Relaxed structures: ScAg

In ScAg, a fraction x of the Ag atoms was replaced by Cu. Every composition used one cell of 4 atoms with 2 of these sites, and the atoms and the lattice relaxed.

ScAg (Pm-3m), relaxed in PBE (Quantum ESPRESSO):
{"group": "Pm-3m", "cell": {"a": 3.437}, "sites": [["Ag", "1a", 0, 0, 0], ["Sc", "1b", 0.5, 0.5, 0.5]]}

ScAg (Pm-3m), relaxed in AM05 (VASP):
{"group": "Pm-3m", "cell": {"a": 3.388}, "sites": [["Ag", "1a", 0, 0, 0], ["Sc", "1b", 0.5, 0.5, 0.5]]}

Sc2CuAg (Fm-3m), relaxed in AM05 (VASP):
{"group": "Fm-3m", "cell": {"a": 6.62}, "sites": [["Ag", "4b", 0, 0, 0.5], ["Cu", "4a", 0, 0, 0], ["Sc", "8c", 0.25, 0.25, 0.25]]}

Sc2CuAg (Fm-3m), relaxed in LDA (CP2K):
{"group": "Fm-3m", "cell": {"a": 6.531}, "sites": [["Ag", "4b", 0, 0, 0.5], ["Cu", "4a", 0, 0, 0], ["Sc", "8c", 0.25, 0.25, 0.25]]}

ScCu (Pm-3m), relaxed in PBE (Quantum ESPRESSO):
{"group": "Pm-3m", "cell": {"a": 3.253}, "sites": [["Cu", "1a", 0, 0, 0], ["Sc", "1b", 0.5, 0.5, 0.5]]}

ScCu (Pm-3m), relaxed in AM05 (VASP):
{"group": "Pm-3m", "cell": {"a": 3.218}, "sites": [["Cu", "1a", 0, 0, 0], ["Sc", "1b", 0.5, 0.5, 0.5]]}
